Relaxed structures: GeF4

Biaxial strain was applied to GeF4 in the (010) plane. Positive strain is tensile. The atoms and the rest of the lattice relaxed, so that the only stress is the imposed one.

GeF4 (C2/c), relaxed in vdW-DF-cx (SIESTA):
{"group": "C2/c", "cell": {"a": 9.142, "b": 4.185, "c": 8.184, "beta": 116.74}, "sites": [["F", "8f", 0.1219, 0.0116, 0.1895], ["F", "8f", 0.1228, 0.4939, 0.4326], ["Ge", "4e", 0, 0.2526, 0.25]]}

GeF4 (C2/c), +1% biaxial strain in the (010) plane, relaxed in HSE06+D3 (VASP):
{"group": "C2/c", "cell": {"a": 9.285, "b": 4.448, "c": 8.63, "beta": 116.98}, "sites": [["F", "8f", 0.1159, 0.0238, 0.4205], ["F", "8f", 0.1178, 0.4666, 0.1954], ["Ge", "4e", 0, 0.2452, 0.25]]}

GeF4 (C2/c), +1% biaxial strain in the (010) plane, relaxed in rVV10 (our DFT code):
{"group": "C2/c", "cell": {"a": 9.108, "b": 4.277, "c": 8.319, "beta": 116.89}, "sites": [["F", "8f", 0.1215, 0.0119, 0.4298], ["F", "8f", 0.1219, 0.4827, 0.1911], ["Ge", "4e", 0, 0.2474, 0.25]]}

GeF4 (C2/c), +1% biaxial strain in the (010) plane, relaxed in r2SCAN+D3(BJ) (our DFT code):
{"group": "C2/c", "cell": {"a": 9.031, "b": 4.242, "c": 8.271, "beta": 116.93}, "sites": [["F", "8f", 0.1199, 0.0152, 0.4275], ["F", "8f", 0.1206, 0.4802, 0.1922], ["Ge", "4e", 0, 0.2477, 0.25]]}

GeF4 (C2/c), +1% biaxial strain in the (010) plane, relaxed in vdW-DF-cx (SIESTA):
{"group": "C2/c", "cell": {"a": 9.232, "b": 4.15, "c": 8.262, "beta": 116.73}, "sites": [["F", "8f", 0.1211, 0.011, 0.1899], ["F", "8f", 0.122, 0.4945, 0.4315], ["Ge", "4e", 0, 0.2527, 0.25]]}

GeF4 (C2/c), +2% biaxial strain in the (010) plane, relaxed in HSE06+D3 (VASP):
{"group": "C2/c", "cell": {"a": 9.377, "b": 4.424, "c": 8.715, "beta": 116.98}, "sites": [["F", "8f", 0.1149, 0.0236, 0.4191], ["F", "8f", 0.1169, 0.4678, 0.196], ["Ge", "4e", 0, 0.2457, 0.25]]}

GeF4 (C2/c), +2% biaxial strain in the (010) plane, relaxed in rVV10 (our DFT code):
{"group": "C2/c", "cell": {"a": 9.198, "b": 4.247, "c": 8.402, "beta": 116.89}, "sites": [["F", "8f", 0.1206, 0.0115, 0.4284], ["F", "8f", 0.121, 0.4837, 0.1916], ["Ge", "4e", 0, 0.2476, 0.25]]}

GeF4 (C2/c), +2% biaxial strain in the (010) plane, relaxed in r2SCAN+D3(BJ) (our DFT code):
{"group": "C2/c", "cell": {"a": 9.12, "b": 4.215, "c": 8.353, "beta": 116.93}, "sites": [["F", "8f", 0.1189, 0.0148, 0.4261], ["F", "8f", 0.1197, 0.4811, 0.1927], ["Ge", "4e", 0, 0.248, 0.25]]}

GeF4 (C2/c), +2% biaxial strain in the (010) plane, relaxed in vdW-DF-cx (SIESTA):
{"group": "C2/c", "cell": {"a": 9.324, "b": 4.115, "c": 8.344, "beta": 116.73}, "sites": [["F", "8f", 0.1206, 0.4885, 0.1905], ["F", "8f", 0.1212, 0.004, 0.4304], ["Ge", "4e", 0, 0.2464, 0.25]]}

GeF4 (C2/c), +3% biaxial strain in the (010) plane, relaxed in HSE06+D3 (VASP):
{"group": "C2/c", "cell": {"a": 9.469, "b": 4.403, "c": 8.8, "beta": 116.98}, "sites": [["F", "8f", 0.1139, 0.0234, 0.4177], ["F", "8f", 0.116, 0.4686, 0.1967], ["Ge", "4e", 0, 0.246, 0.25]]}

GeF4 (C2/c), +3% biaxial strain in the (010) plane, relaxed in rVV10 (our DFT code):
{"group": "C2/c", "cell": {"a": 9.288, "b": 4.219, "c": 8.484, "beta": 116.89}, "sites": [["F", "8f", 0.1196, 0.0111, 0.4271], ["F", "8f", 0.1201, 0.4847, 0.1921], ["Ge", "4e", 0, 0.2479, 0.25]]}

GeF4 (C2/c), +3% biaxial strain in the (010) plane, relaxed in r2SCAN+D3(BJ) (our DFT code):
{"group": "C2/c", "cell": {"a": 9.21, "b": 4.191, "c": 8.435, "beta": 116.93}, "sites": [["F", "8f", 0.118, 0.0145, 0.4247], ["F", "8f", 0.1188, 0.4819, 0.1932], ["Ge", "4e", 0, 0.2482, 0.25]]}

GeF4 (C2/c), +3% biaxial strain in the (010) plane, relaxed in vdW-DF-cx (SIESTA):
{"group": "C2/c", "cell": {"a": 9.415, "b": 4.083, "c": 8.425, "beta": 116.73}, "sites": [["F", "8f", 0.1198, 0.4888, 0.1909], ["F", "8f", 0.1202, 0.0036, 0.4292], ["Ge", "4e", 0, 0.2464, 0.25]]}

GeF4 (C2/c), +3% biaxial strain in the (010) plane, other dimensions held, relaxed in HSE06+D3 (VASP):
{"group": "C2/c", "cell": {"a": 9.469, "b": 4.473, "c": 8.8, "beta": 116.98}, "sites": [["F", "8f", 0.1139, 0.0256, 0.4175], ["F", "8f", 0.1159, 0.4649, 0.1966], ["Ge", "4e", 0, 0.2454, 0.25]]}

GeF4 (C2/c), +3% biaxial strain in the (010) plane, other dimensions held, relaxed in rVV10 (our DFT code):
{"group": "C2/c", "cell": {"a": 9.288, "b": 4.309, "c": 8.484, "beta": 116.89}, "sites": [["F", "8f", 0.1194, 0.0147, 0.4267], ["F", "8f", 0.1199, 0.4803, 0.1923], ["Ge", "4e", 0, 0.2476, 0.25]]}

GeF4 (C2/c), +3% biaxial strain in the (010) plane, other dimensions held, relaxed in r2SCAN+D3(BJ) (our DFT code):
{"group": "C2/c", "cell": {"a": 9.21, "b": 4.271, "c": 8.435, "beta": 116.93}, "sites": [["F", "8f", 0.1178, 0.0178, 0.4244], ["F", "8f", 0.1186, 0.4781, 0.1934], ["Ge", "4e", 0, 0.248, 0.25]]}

GeF4 (C2/c), +3% biaxial strain in the (010) plane, other dimensions held, relaxed in vdW-DF-cx (SIESTA):
{"group": "C2/c", "cell": {"a": 9.415, "b": 4.184, "c": 8.425, "beta": 116.73}, "sites": [["F", "8f", 0.1194, 0.0159, 0.1911], ["F", "8f", 0.1201, 0.4932, 0.4285], ["Ge", "4e", 0, 0.2544, 0.25]]}
